Crystal record: InRhF6 (R-3)

The starting structure is a calculated one, made by putting other elements into a structure from the Materials Project or the Crystallography Open Database and relaxing it with the learned potential PET-OMat.

How was it computed?
We optimised the atoms and lattice with plane-wave HSE06 in VASP, keeping the symmetry. We then ran RPA@r2SCAN (VASP) on the result. For comparison we relaxed it with r2SCAN (VASP).

Computing times, on virtual CPUs of a shared Intel Xeon server
Method | k-points | One run
HSE06 (VASP) | 3×3×3 | not given
r2SCAN (VASP) | 6×6×6 | not given
MS2 (GPAW) | 6×6×6 | 1.8 min on 4 CPUs
mBEEF (VASP) | 6×6×6 | not given
N12-SX (VASP) | 3×3×3 | not given
RPA@r2SCAN (VASP) | n/a | not given
One run is the wall time to compute the 8-atom cell from scratch, at fixed geometry with those k-points, plus any analysis of its bands, orbitals and charges, which differs between methods. Semilocal runs correct the energies, forces and stresses of HSE06 (VASP) and N12-SX (VASP) for a coarse k-mesh, and a single run's time leaves them out. The RPA's time for a cell covers about twenty starts of its program, on the primitive cell and several k-meshes, which count as one run.

The RPA's numerical error is about 5 meV per atom in a crystal with a clear gap and 15 in one without, or at times three times that, so it doesn't resolve smaller differences. The HSE06 k-mesh is coarse, which can put its gap about 0.05 eV off.

What does the calculation predict?
Band gap (eV): HSE06 gives 3.85, r2SCAN gives 2.17
Formation energy (eV/atom): HSE06 gives −2.234, r2SCAN gives −2.290, RPA@r2SCAN gives −2.130
Volume per atom (Å³): HSE06 gives 13.77, r2SCAN gives 13.03
Harmonic-mean electron mass (m_e): HSE06 gives 1.328, r2SCAN gives 2.201
Harmonic-mean hole mass (m_e): HSE06 gives 4.72

In HSE06 the gap is direct. Local-orbital LDA in the program SIESTA disagrees on the volume per atom, giving 11.95 Å³. The Bethe-Salpeter method HSE06+BSE in the program VASP has no result, as its attraction between an electron and a hole came out nearly as large as the gap, or larger.

What is known of its stability?
At 0 K, local-orbital LDA in the program SIESTA finds no imaginary vibration at the zone centre.

Where are the atoms?
Trigonal, R-3 (No. 148, hexagonal axes), with a = 5.207 Å, c = 14.076 Å
F 18f (0.0121, 0.3729, 0.2480)
Rh 3b (0, 0, 1/2)
In 3a (0, 0, 0)